Relaxed structures: MgV4AlC2

Films of MgV4AlC2 with (11-20) faces were cut to different thicknesses. Each has the bulk's composition, and bare surfaces. Indices refer to the conventional cell of the ordered crystal (P-6m2). The in-plane lattice was held at the bulk's, and all atoms relaxed.

MgV4AlC2 (P-6m2), relaxed in PBEsol:
{"group": "P-6m2", "cell": {"a": 2.911, "c": 13.457}, "sites": [["Al", "1d", "1/3", "2/3", 0.5], ["C", "2i", "2/3", "1/3", 0.2584], ["Mg", "1a", 0, 0, 0], ["V", "2g", 0, 0, 0.3406], ["V", "2h", "1/3", "2/3", 0.18]]}

MgV4AlC2 (P-6m2), relaxed in r2SCAN+D3(BJ):
{"group": "P-6m2", "cell": {"a": 2.9, "c": 13.485}, "sites": [["Al", "1d", "1/3", "2/3", 0.5], ["C", "2i", "2/3", "1/3", 0.258], ["Mg", "1a", 0, 0, 0], ["V", "2g", 0, 0, 0.3415], ["V", "2h", "1/3", "2/3", 0.1785]]}

The (11-20) surface of MgV4AlC2 (P-6m2), 4.4 Å film, relaxed in r2SCAN:
24
Lattice="13.5727 0 0 0 5.0527 0 0 0 15.9106" pbc="T T F"
Mg 0 3.617 6.35
C 3.529 4.016 6.488
C 10.044 4.016 6.488
Al 6.786 0.829 6.615
V 2.296 0.361 6.791
V 11.277 0.361 6.791
V 4.73 2.542 6.817
V 8.843 2.542 6.817
Mg 0 1.23 7.955
C 3.458 1.509 7.955
C 10.115 1.509 7.955
V 2.422 3.222 7.955
V 11.151 3.222 7.955
Al 6.786 3.517 7.955
V 4.612 4.927 7.955
V 8.96 4.927 7.955
V 2.296 0.361 9.12
V 11.277 0.361 9.12
V 4.73 2.542 9.094
V 8.843 2.542 9.094
Al 6.786 0.829 9.296
C 3.529 4.016 9.423
C 10.044 4.016 9.423
Mg 0 3.617 9.561

The (11-20) surface of MgV4AlC2 (P-6m2), 4.4 Å film, relaxed in PBEsol:
24
Lattice="13.4568 0 0 0 5.0413 0 0 0 15.9106" pbc="T T F"
Mg 0 3.611 6.285
C 3.491 4.009 6.495
C 9.965 4.009 6.495
Al 6.728 0.813 6.61
V 2.259 0.37 6.8
V 11.198 0.37 6.8
V 4.677 2.527 6.823
V 8.78 2.527 6.823
Mg 0 1.261 7.955
C 3.414 1.502 7.955
C 10.043 1.502 7.955
V 2.386 3.22 7.955
V 11.071 3.22 7.955
Al 6.728 3.495 7.955
V 4.564 4.913 7.955
V 8.893 4.913 7.955
V 2.259 0.37 9.111
V 11.198 0.37 9.111
V 4.677 2.527 9.088
V 8.78 2.527 9.088
Al 6.728 0.813 9.301
C 3.491 4.009 9.416
C 9.965 4.009 9.416
Mg 0 3.611 9.626

The (11-20) surface of MgV4AlC2 (P-6m2), 4.4 Å film, relaxed in r2SCAN+D3(BJ):
24
Lattice="13.4832 0 0 0 5.0227 0 0 0 15.9106" pbc="T T F"
Mg 0 3.57 6.323
C 3.495 3.998 6.484
C 9.988 3.998 6.484
Al 6.742 0.817 6.613
V 2.264 0.368 6.783
V 11.22 0.368 6.783
V 4.694 2.527 6.814
V 8.789 2.527 6.814
Mg 0 1.215 7.955
C 3.423 1.503 7.955
C 10.061 1.503 7.955
V 2.389 3.207 7.955
V 11.095 3.207 7.955
Al 6.742 3.491 7.955
V 4.578 4.902 7.955
V 8.905 4.902 7.955
V 2.264 0.368 9.128
V 11.22 0.368 9.128
V 4.694 2.527 9.097
V 8.789 2.527 9.097
Al 6.742 0.817 9.298
C 3.495 3.998 9.427
C 9.988 3.998 9.427
Mg 0 3.57 9.587

The (11-20) surface of MgV4AlC2 (P-6m2), 5.8 Å film, relaxed in r2SCAN:
32
Lattice="13.5727 0 0 0 5.0527 0 0 0 17.366" pbc="T T F"
Mg 0 2.577 6.379
V 2.566 0.743 6.546
V 11.007 0.743 6.546
C 3.484 4.146 6.473
C 10.089 4.146 6.473
V 4.585 2.56 6.616
V 8.988 2.56 6.616
Al 6.786 0.933 6.652
V 4.6 0.004 7.931
V 8.973 0.004 7.931
Mg 0 0.083 7.856
V 2.435 3.351 7.942
Al 6.786 3.432 7.908
V 11.138 3.351 7.942
C 3.5 1.685 7.985
C 10.073 1.685 7.985
V 2.435 0.825 9.424
V 11.138 0.825 9.424
V 4.6 2.53 9.435
V 8.973 2.53 9.435
C 3.5 4.211 9.381
C 10.073 4.211 9.381
Al 6.786 0.905 9.458
Mg 0 2.609 9.51
V 4.585 0.033 10.75
V 8.988 0.033 10.75
Al 6.786 3.459 10.714
V 2.566 3.27 10.82
V 11.007 3.27 10.82
C 3.484 1.619 10.893
C 10.089 1.619 10.893
Mg 0 0.051 10.987

The (11-20) surface of MgV4AlC2 (P-6m2), 5.8 Å film, relaxed in PBEsol:
32
Lattice="13.4568 0 0 0 5.0413 0 0 0 17.366" pbc="T T F"
Mg 0 2.587 6.376
C 3.459 4.149 6.483
C 9.998 4.149 6.483
V 2.497 0.714 6.595
V 10.96 0.714 6.595
Al 6.728 0.914 6.632
V 4.562 2.576 6.636
V 8.894 2.576 6.636
Mg 0 0.063 7.874
Al 6.728 3.421 7.914
V 4.565 5.039 7.943
V 8.891 5.039 7.943
C 3.482 1.681 7.971
C 9.975 1.681 7.971
V 2.421 3.353 7.969
V 11.036 3.353 7.969
V 2.421 0.833 9.397
V 11.036 0.833 9.397
V 4.565 2.519 9.423
V 8.891 2.519 9.423
C 3.482 4.202 9.395
C 9.975 4.202 9.395
Al 6.728 0.9 9.452
Mg 0 2.584 9.491
V 4.562 0.056 10.73
V 8.894 0.056 10.73
Al 6.728 3.435 10.734
V 2.497 3.234 10.771
V 10.96 3.234 10.771
C 3.459 1.628 10.883
C 9.998 1.628 10.883
Mg 0 0.066 10.99

The (11-20) surface of MgV4AlC2 (P-6m2), 5.8 Å film, relaxed in r2SCAN+D3(BJ):
32
Lattice="13.4832 0 0 0 5.0227 0 0 0 17.366" pbc="T T F"
Mg 0 2.587 6.364
V 2.541 0.749 6.536
V 10.942 0.749 6.536
C 3.452 4.12 6.472
C 10.031 4.12 6.472
V 4.553 2.537 6.61
V 8.93 2.537 6.61
Al 6.742 0.911 6.65
Mg 0 0.11 7.855
V 2.403 3.328 7.939
V 11.08 3.328 7.939
Al 6.742 3.4 7.91
V 4.569 5.021 7.933
V 8.914 5.021 7.933
C 3.47 1.67 7.986
C 10.013 1.67 7.986
V 2.403 0.817 9.427
V 11.08 0.817 9.427
V 4.569 2.51 9.433
V 8.914 2.51 9.433
C 3.47 4.181 9.38
C 10.013 4.181 9.38
Al 6.742 0.888 9.456
Mg 0 2.621 9.511
Al 6.742 3.422 10.716
V 4.553 0.025 10.756
V 8.93 0.025 10.756
V 2.541 3.26 10.83
V 10.942 3.26 10.83
C 3.452 1.609 10.894
C 10.031 1.609 10.894
Mg 0 0.076 11.002

The (11-20) surface of MgV4AlC2 (P-6m2), 7.3 Å film, relaxed in r2SCAN:
40
Lattice="13.5727 0 0 0 5.0527 0 0 0 18.8213" pbc="T T F"
Mg 0 2.577 6.313
V 2.572 0.747 6.533
V 11 0.747 6.533
C 3.491 4.145 6.491
C 10.082 4.145 6.491
Al 6.786 0.919 6.641
V 4.594 2.565 6.616
V 8.979 2.565 6.616
Mg 0 0.078 7.845
V 4.617 0.01 7.931
V 8.956 0.01 7.931
V 2.418 3.349 7.931
V 11.154 3.349 7.931
Al 6.786 3.415 7.95
C 3.499 1.689 7.967
C 10.074 1.689 7.967
V 2.46 0.828 9.411
V 11.112 0.828 9.411
Al 6.786 0.863 9.411
V 4.606 2.518 9.411
V 8.967 2.518 9.411
Mg 0 2.573 9.411
C 3.494 4.199 9.411
C 10.079 4.199 9.411
V 4.617 0.01 10.891
V 8.956 0.01 10.891
C 3.499 1.689 10.854
C 10.074 1.689 10.854
V 2.418 3.349 10.89
V 11.154 3.349 10.89
Al 6.786 3.415 10.872
Mg 0 0.078 10.976
Al 6.786 0.919 12.181
V 4.594 2.565 12.206
V 8.979 2.565 12.206
V 2.572 0.747 12.289
V 11 0.747 12.289
C 3.491 4.145 12.33
C 10.082 4.145 12.33
Mg 0 2.577 12.508

The (11-20) surface of MgV4AlC2 (P-6m2), 7.3 Å film, relaxed in PBEsol:
40
Lattice="13.4568 0 0 0 5.0413 0 0 0 18.8213" pbc="T T F"
Mg 0 2.603 6.301
C 3.468 4.146 6.497
C 9.989 4.146 6.497
V 2.511 0.723 6.573
V 10.946 0.723 6.573
Al 6.728 0.899 6.631
V 4.567 2.575 6.639
V 8.89 2.575 6.639
Mg 0 0.082 7.848
V 4.574 0.005 7.943
V 8.883 0.005 7.943
V 2.398 3.346 7.938
V 11.059 3.346 7.938
Al 6.728 3.403 7.946
C 3.47 1.68 7.963
C 9.987 1.68 7.963
V 2.439 0.829 9.411
V 11.018 0.829 9.411
Al 6.728 0.862 9.411
V 4.556 2.509 9.411
V 8.901 2.509 9.411
Mg 0 2.556 9.411
C 3.463 4.188 9.411
C 9.994 4.188 9.411
V 4.574 0.005 10.879
V 8.883 0.005 10.879
C 3.47 1.68 10.859
C 9.987 1.68 10.859
V 2.398 3.346 10.883
V 11.059 3.346 10.883
Al 6.728 3.403 10.875
Mg 0 0.082 10.973
V 2.511 0.723 12.249
V 10.946 0.723 12.249
Al 6.728 0.899 12.191
V 4.567 2.575 12.183
V 8.89 2.575 12.183
C 3.468 4.146 12.324
C 9.989 4.146 12.324
Mg 0 2.603 12.521

The (11-20) surface of MgV4AlC2 (P-6m2), 7.3 Å film, relaxed in r2SCAN+D3(BJ):
40
Lattice="13.4832 0 0 0 5.0227 0 0 0 18.8213" pbc="T T F"
Mg 0 2.586 6.308
V 2.544 0.749 6.527
V 10.94 0.749 6.527
C 3.461 4.119 6.489
C 10.022 4.119 6.489
Al 6.742 0.896 6.64
V 4.568 2.546 6.614
V 8.915 2.546 6.614
Mg 0 0.101 7.849
V 4.586 0.004 7.933
V 8.897 0.004 7.933
V 2.387 3.326 7.928
V 11.096 3.326 7.928
C 3.471 1.676 7.967
C 10.012 1.676 7.967
Al 6.742 3.384 7.956
V 2.43 0.823 9.411
Al 6.742 0.849 9.411
V 11.053 0.823 9.411
V 4.575 2.501 9.411
V 8.908 2.501 9.411
Mg 0 2.581 9.411
C 3.461 4.171 9.411
C 10.023 4.171 9.411
V 4.586 0.004 10.888
V 8.897 0.004 10.888
C 3.471 1.676 10.854
C 10.012 1.676 10.854
V 2.387 3.326 10.893
V 11.096 3.326 10.893
Al 6.742 3.384 10.865
Mg 0 0.101 10.972
Al 6.742 0.896 12.182
V 4.568 2.546 12.207
V 8.915 2.546 12.207
V 2.544 0.749 12.294
V 10.94 0.749 12.294
C 3.461 4.119 12.332
C 10.022 4.119 12.332
Mg 0 2.586 12.514
